Relaxed structures: SrPdMnGe2

In SrPdMnGe2, every Pd atom was replaced by Ni, Cu or Pt. Each began in the structure of SrPdMnGe2, and the atoms and the lattice relaxed within its symmetry.

SrPdMnGe2 (I-4m2), spin-polarized, relaxed in LDA (GPAW):
{"group": "I-4m2", "cell": {"a": 4.169, "c": 10.47}, "sites": [["Ge", "4e", 0, 0, 0.3718], ["Mn", "2c", 0, 0.5, 0.25], ["Pd", "2d", 0, 0.5, 0.75], ["Sr", "2a", 0, 0, 0]]}

SrPtMnGe2 (I-4m2), spin-polarized, relaxed in LDA (GPAW) (doubtful):
{"group": "I-4m2", "cell": {"a": 4.108, "c": 10.645}, "sites": [["Ge", "4e", 0, 0, 0.3734], ["Mn", "2c", 0, 0.5, 0.25], ["Pt", "2d", 0, 0.5, 0.75], ["Sr", "2a", 0, 0, 0]]}

SrNiMnGe2 (I-4m2), held on the lattice of SrPdMnGe2, spin-polarized, relaxed in PBEsol (VASP):
{"group": "I-4m2", "cell": {"a": 4.256, "c": 10.52}, "sites": [["Ge", "4e", 0, 0, 0.3617], ["Mn", "2c", 0, 0.5, 0.25], ["Ni", "2d", 0, 0.5, 0.75], ["Sr", "2a", 0, 0, 0]]}
